Relaxed structures: MgCd3O4

One point defect at a time was put into MgCd3O4: Cd interstitial; H interstitial. The perfect cell has 32 atoms. Its lattice was held, and the atoms relaxed.

A neutral Cd interstitial in MgCd3O4 (P-43m), 32-atom cell, relaxed in PBEsol (VASP):
{"group": "Fmm2", "cell": {"a": 13.973, "b": 13.973, "c": 9.881}, "sites": [["Cd", "4a", 0, 0, 0.4598], ["Cd", "8c", 0, 0.24, 0.9935], ["Cd", "8d", 0.2446, 0, 0.4975], ["Cd", "16e", 0.128, 0.1224, 0.2403], ["Cd", "16e", 0.1376, 0.1415, 0.7464], ["Mg", "4a", 0, 0, 0.0078], ["Mg", "4a", 0, 0, 0.7374], ["Mg", "8b", 0.25, 0.25, 0.4932], ["O", "8c", 0, 0.1052, 0.8657], ["O", "8c", 0, 0.1375, 0.3613], ["O", "8d", 0.1158, 0, 0.6319], ["O", "8d", 0.1189, 0, 0.1061], ["O", "16e", 0.1346, 0.2448, 0.1026], ["O", "16e", 0.2452, 0.1338, 0.3848]]}

A neutral H interstitial in MgCd3O4 (P-43m), 32-atom cell, relaxed in PBEsol (VASP):
33
Lattice="-4.9403 -4.9403 -4.9403 -4.9403 4.9403 4.9403 4.9403 4.9403 -4.9403" pbc="T T T"
O -1.168 -1.111 -8.693
O -1.132 1.152 -6.096
Cd -2.431 -2.238 -5.017
Mg -4.962 0.047 -4.9
Mg -0.021 0.04 -4.893
Cd -2.5 2.453 -4.929
Cd 2.425 2.522 -4.884
O -6.073 -1.155 -3.788
O -3.828 1.174 -3.758
O 1.112 1.182 -3.766
O -1.24 3.85 -3.78
O -1.166 -1.067 -3.731
Cd -0.055 2.505 -2.471
Cd 2.428 4.991 -2.475
Cd -5.004 -2.39 -2.39
Cd -2.515 0.056 -2.418
Cd -4.995 2.469 -2.435
Cd -2.431 4.863 -2.238
O 1.066 3.867 -1.159
O -3.836 -1.105 -1.105
O -6.181 1.16 -1.091
O -1.168 1.188 -1.111
O -3.874 3.781 -1.073
O -1.166 6.15 -1.067
Mg -0.101 -0.063 -0.063
Mg -4.999 0.032 0.032
Cd -2.513 2.465 0.05
H -7.81 0.412 0.412
O -8.498 0.925 0.925
O -3.86 1.162 1.162
Cd -4.985 2.485 2.485
Cd -2.5 4.951 2.453
O -3.802 3.796 3.796
